Crystal record: LaCoZn (Pnma)

The starting structure is that of CePdZn (Pnma), with Pd replaced by Co, and Ce replaced by La.

VASP relaxed the atoms and the lattice in PBE, with PBE PAW potentials (Co, Zn, La), a 520 eV cutoff, Gaussian smearing of 0.1 eV and 4×7×3 k-points along the computed cell's own vectors. The spins are collinear and spin–orbit coupling is left out, so no moment has an orbital part. An atom's moment is the part within a sphere round it, so the atoms' moments needn't add up to the cell's.

Computing times, on virtual CPUs of a shared server
Method | k-points | Work | Runs | Total CPU time
PBE (VASP) | 4×7×3 | 1 cell of 12 atoms, relaxed | 7 | 13 h
A total includes any relaxation, mostly from another method's geometry, and further runs for band edges, spin states, other properties or references, whose cells and meshes can differ.

The PBE formation energy is against the pure elements, each relaxed by the same method, and has no fitted corrections. In a test on known compounds, such values lay typically 0.05 eV per atom from measured enthalpies, and over 0.18 in one case of ten. It doesn't show whether the crystal is stable against other compounds.

Net spin moment of the 12-atom cell: PBE gives 0.00 μB
Formation energy: PBE gives −0.196 eV/atom
Volume: PBE gives 19.35 Å³ per atom

In PBE the state given has no atom with a moment of 0.1 μB or more, and no gap or one of under 0.1 eV. Its spins started with sizes of 2.5 μB on Co. The crystal was first relaxed from a start with parallel spins, and two other patterns of signs were then tried at that geometry. Both ended with much the same moments as the first. An order that wasn't tried may lie lower. The relaxation kept the symmetry of the atoms and their starting spins. Any distortions of under 0.02 Å were then averaged out.

The crystal is orthorhombic (Pnma). Its 12-atom cell in POSCAR format:
LaCoZn
1.0
7.0053 0 0
0 3.988 0
0 0 8.3136
Co Zn La
4 4 4
Direct
0.7344 0.75 0.3678
0.2656 0.25 0.6322
0.2344 0.75 0.1322
0.7656 0.25 0.8678
0.134 0.25 0.9461
0.866 0.75 0.0539
0.634 0.25 0.5539
0.366 0.75 0.4461
0.5341 0.25 0.1851
0.4659 0.75 0.8149
0.0341 0.25 0.3149
0.9659 0.75 0.6851

Spin moments in μB, in the same order of atoms:
PBE: 0.00 0.00 0.00 0.00 0.00 0.00 0.00 0.00 0.00 0.00 0.00 0.00